Relaxed structures: LiMoO2

Films of LiMoO2 with (10-10) faces were cut to different thicknesses. Each has the bulk's composition, and bare surfaces. The in-plane lattice was held at the bulk's, and all atoms relaxed.

The (10-10) surface of LiMoO2 (R-3m), 4.0 Å film, relaxed in r2SCAN:
20
Lattice="16.0723 0 0 0 2.7682 0 0 0 16.1831" pbc="T T F"
O 15.058 1.384 6.203
O 7.108 1.384 6.52
O 12.289 1.384 6.633
Li 5.937 0 6.717
Mo 13.775 0 6.724
Li 10.396 1.384 6.73
O 9.382 0 7.376
O 1.512 0 7.594
Mo 3.04 1.384 7.604
Li 0 1.384 8.092
Mo 8.036 1.384 8.092
O 14.56 0 8.589
Mo 13.032 1.384 8.579
O 6.691 0 8.807
Mo 2.297 0 9.459
Li 10.136 0 9.466
Li 5.677 1.384 9.453
O 3.783 1.384 9.551
O 8.965 1.384 9.663
O 1.014 1.384 9.98

The (10-10) surface of LiMoO2 (R-3m), 4.0 Å film, relaxed in PBEsol:
20
Lattice="16.0434 0 0 0 2.7567 0 0 0 16.1831" pbc="T T F"
O 15.071 1.378 6.21
O 7.086 1.378 6.522
O 12.283 1.378 6.606
Li 5.918 0 6.75
Mo 13.771 0 6.704
Li 10.39 1.378 6.74
O 9.359 0 7.369
O 1.546 0 7.597
Mo 3.062 1.378 7.635
Li 0 1.378 8.092
Mo 8.022 1.378 8.092
Mo 12.982 1.378 8.549
O 14.497 0 8.586
O 6.684 0 8.815
Li 10.126 0 9.433
Li 5.653 1.378 9.443
Mo 2.272 0 9.479
O 3.76 1.378 9.578
O 8.957 1.378 9.661
O 0.972 1.378 9.974

The (10-10) surface of LiMoO2 (R-3m), 4.8 Å film, relaxed in r2SCAN:
24
Lattice="16.0723 0 0 0 2.7682 0 0 0 16.9789" pbc="T T F"
Mo 3.063 1.384 5.108
O 1.547 0 5.176
Li 0.411 1.384 5.902
O 4.43 1.384 6.416
O 14.773 1.384 6.595
Mo 2.903 0 7.341
Li 5.685 0 7.376
Mo 13.622 0 7.458
O 12.1 1.384 7.799
O 1.514 1.384 7.973
O 6.697 1.384 8.214
Li 10.293 1.384 8.374
Li 0.422 0 8.605
O 4.018 0 8.765
O 9.201 0 9.006
O 14.687 0 9.18
Mo 13.165 1.384 9.521
Li 5.03 1.384 9.603
Mo 7.811 1.384 9.638
O 12.015 0 10.384
O 6.285 0 10.563
Li 10.304 0 11.077
O 9.168 1.384 11.803
Mo 7.652 0 11.871

The (10-10) surface of LiMoO2 (R-3m), 4.8 Å film, relaxed in PBEsol:
24
Lattice="16.0434 0 0 0 2.7567 0 0 0 16.9789" pbc="T T F"
O 1.564 0 5.136
Mo 3.065 1.378 5.093
Li 0.435 1.378 5.902
O 4.406 1.378 6.431
O 14.774 1.378 6.615
Mo 2.9 0 7.327
Li 5.67 0 7.385
Mo 13.608 0 7.459
O 12.091 1.378 7.801
O 1.517 1.378 7.955
O 6.692 1.378 8.217
Li 10.295 1.378 8.415
Li 0.4 0 8.564
O 4.003 0 8.762
O 9.179 0 9.024
O 14.648 0 9.178
Mo 13.131 1.378 9.52
Li 5.025 1.378 9.594
Mo 7.795 1.378 9.652
O 11.965 0 10.363
O 6.289 0 10.548
Li 10.26 0 11.077
O 9.132 1.378 11.842
Mo 7.63 0 11.886

The (10-10) surface of LiMoO2 (R-3m), 5.6 Å film, relaxed in r2SCAN:
28
Lattice="16.0723 0 0 0 2.7682 0 0 0 17.7747" pbc="T T F"
O 6.574 1.384 6.441
Li 10.336 1.384 6.366
O 9.174 0 6.722
Mo 2.398 1.384 6.715
O 14.229 1.384 6.824
Li 5.439 0 7.096
O 1.067 0 7.391
Mo 7.931 1.384 7.601
O 11.708 1.384 7.654
Mo 13.221 0 7.785
O 3.989 1.384 7.803
Li 15.785 1.384 7.977
O 6.658 0 8.685
Mo 2.679 0 8.887
Li 10.715 0 8.887
O 14.772 0 9.09
Li 5.645 1.384 9.797
Mo 8.209 0 9.99
O 1.368 1.384 9.972
O 9.721 1.384 10.121
Mo 13.499 1.384 10.174
O 4.29 0 10.383
Li 15.991 0 10.679
O 7.201 1.384 10.95
O 12.256 0 11.052
Mo 2.96 1.384 11.06
O 14.855 1.384 11.333
Li 11.094 1.384 11.409

The (10-10) surface of LiMoO2 (R-3m), 5.6 Å film, relaxed in PBEsol:
28
Lattice="16.0434 0 0 0 2.7567 0 0 0 17.7747" pbc="T T F"
O 6.571 1.378 6.417
Li 10.326 1.378 6.365
O 9.157 0 6.705
Mo 2.386 1.378 6.717
O 14.216 1.378 6.856
Li 5.422 0 7.051
O 1.073 0 7.411
Mo 7.923 1.378 7.585
O 11.696 1.378 7.651
Mo 13.197 0 7.802
O 3.974 1.378 7.815
Li 15.765 1.378 8.018
O 6.657 0 8.655
Mo 2.674 0 8.887
Li 10.696 0 8.887
O 14.734 0 9.119
Li 5.626 1.378 9.756
Mo 8.194 0 9.972
O 1.374 1.378 9.96
O 9.696 1.378 10.123
Mo 13.468 1.378 10.19
O 4.275 0 10.364
Li 15.97 0 10.723
O 7.175 1.378 10.919
O 12.235 0 11.07
Mo 2.962 1.378 11.058
Li 11.065 1.378 11.409
O 14.821 1.378 11.358

The (10-10) surface of LiMoO2 (R-3m), 6.4 Å film, relaxed in r2SCAN:
32
Lattice="16.0723 0 0 0 2.7682 0 0 0 18.5705" pbc="T T F"
Mo 0.543 1.384 6.079
O 6.577 1.384 6.482
O 14.803 1.384 6.669
Li 10.487 1.384 6.802
O 1.674 0 7.007
Li 5.132 0 6.962
O 9.247 0 7.216
Mo 13.389 0 7.58
Mo 7.823 1.384 7.69
O 4.138 1.384 7.976
O 11.884 1.384 8.128
Li 15.769 1.384 8.405
Mo 2.838 0 8.785
O 6.96 0 8.917
Li 10.589 0 9.105
O 14.754 0 9.147
O 1.319 1.384 9.424
Li 5.483 1.384 9.465
O 9.112 1.384 9.654
Mo 13.235 1.384 9.786
Li 0.303 0 10.166
O 4.188 0 10.442
O 11.935 0 10.595
Mo 8.249 0 10.881
Mo 2.683 1.384 10.99
O 6.825 1.384 11.355
Li 10.94 1.384 11.609
O 14.398 1.384 11.563
Li 5.585 0 11.768
O 1.269 0 11.902
O 9.496 0 12.089
Mo 15.529 0 12.491

The (10-10) surface of LiMoO2 (R-3m), 6.4 Å film, relaxed in PBEsol:
32
Lattice="16.0434 0 0 0 2.7567 0 0 0 18.5705" pbc="T T F"
Mo 0.509 1.378 6.098
O 6.593 1.378 6.519
O 14.744 1.378 6.69
Li 10.528 1.378 6.803
Li 5.155 0 6.949
O 1.672 0 6.974
O 9.264 0 7.209
Mo 13.355 0 7.612
Mo 7.862 1.378 7.717
O 4.125 1.378 7.937
O 11.874 1.378 8.186
Li 15.697 1.378 8.423
Mo 2.833 0 8.744
O 6.962 0 8.934
Li 10.582 0 9.136
O 14.712 0 9.195
O 1.331 1.378 9.375
Li 5.461 1.378 9.434
O 9.081 1.378 9.637
Mo 13.211 1.378 9.827
Li 0.347 0 10.147
O 4.17 0 10.384
O 11.918 0 10.633
Mo 8.182 0 10.854
Mo 2.688 1.378 10.959
O 6.779 1.378 11.361
Li 10.889 1.378 11.622
O 14.371 1.378 11.596
Li 5.516 0 11.768
O 1.299 0 11.88
O 9.45 0 12.052
Mo 15.534 0 12.472
